Relaxed structures: Pb3Cd2S3Te2

One point defect at a time was put into Pb3Cd2S3Te2: Pb-on-Cd antisite (next to 6 Te); Pb-on-Te antisite (site 1 of 2). The perfect cell has 30 atoms. Its lattice was held, and the atoms relaxed.

Pb3Cd2S3Te2 (Cm), relaxed in PBEsol (VASP):
{"group": "Cm", "cell": {"a": 7.279, "b": 4.203, "c": 17.203, "beta": 98.11}, "sites": [["Cd", "2a", 0.2018, 0, 0.6049], ["Cd", "2a", 0.4014, 0, 0.2033], ["Pb", "2a", 0.097, 0.5, 0.7852], ["Pb", "2a", 0.3088, 0.5, 0.4252], ["Pb", "2a", 0.4932, 0.5, 0.9815], ["S", "2a", 0.0102, 0.5, 0.5239], ["S", "2a", 0.2924, 0, 0.884], ["S", "2a", 0.3922, 0.5, 0.6855], ["Te", "2a", 0.1028, 0, 0.3035], ["Te", "2a", 0.2002, 0.5, 0.103]]}

A neutral Pb-on-Cd antisite (next to 6 Te) in Pb3Cd2S3Te2 (Cm), 30-atom cell, relaxed in PBEsol (VASP):
30
Lattice="0 7.2795 0 6.3042 3.6397 0 -2.1014 -1.2132 -17.0313" pbc="T T T"
Te 2.019 3.592 -15.373
Te 0.087 7.235 -15.355
Te 4.208 7.377 -15.355
Cd 0.002 4.856 -13.571
Pb 4.198 4.85 -13.563
Cd 2.105 8.493 -13.571
Te 0.084 2.475 -11.781
Te 2.01 6.117 -11.772
Te 4.201 9.601 -11.772
Pb -0.029 0.021 -9.732
Pb 2.133 3.658 -9.736
Pb 4.206 7.244 -9.732
S -0.006 4.852 -8.099
S 2.098 8.488 -8.099
S 4.184 4.842 -8.009
Cd 0.005 2.429 -6.709
Cd 2.093 6.068 -6.711
Cd 4.2 9.698 -6.711
S 0.03 7.283 -5.357
S 4.221 7.304 -5.357
S 2.084 3.63 -5.348
Pb 4.188 4.844 -3.68
Pb -0.01 4.855 -3.678
Pb 2.098 8.483 -3.678
S -0.009 2.421 -2.065
S 4.213 2.44 -1.991
S 2.119 6.069 -1.991
Pb 0.004 0.037 -0.373
Pb 2.068 3.62 -0.377
Pb 4.237 7.265 -0.373

A neutral Pb-on-Te antisite (site 1 of 2) in Pb3Cd2S3Te2 (Cm), 30-atom cell, spin-polarized, relaxed in PBEsol (VASP):
30
Lattice="0 7.2795 0 6.3042 3.6397 0 -2.1014 -1.2132 -17.0313" pbc="T T T"
Te 0.021 0.012 -15.32
Te 2.138 3.657 -15.245
Te 4.236 7.302 -15.245
Cd 1.97 1.137 -13.573
Cd 0.08 4.861 -13.587
Cd 4.25 4.918 -13.587
Pb 4.102 2.368 -12.027
Te -0.053 2.469 -11.749
Te 2.112 6 -11.749
Pb -0.113 -0.065 -9.883
Pb 2.167 3.548 -9.737
Pb 4.156 7.383 -9.737
S 1.826 1.054 -8.162
S 0.043 4.826 -8.096
S 4.201 4.903 -8.096
Cd -0.019 2.434 -6.744
Cd 4.297 2.481 -6.695
Cd 2.098 6.046 -6.744
S 2.158 3.632 -5.383
S 4.225 7.333 -5.383
S 0.04 0.023 -5.281
Pb 2.112 1.219 -3.665
Pb 0.005 4.849 -3.662
Pb 4.202 4.859 -3.662
S 0.043 2.426 -1.966
S 4.256 2.457 -1.981
S 2.122 6.104 -1.966
Pb 0.008 0.005 -0.361
Pb 2.127 3.66 -0.318
Pb 4.233 7.291 -0.318
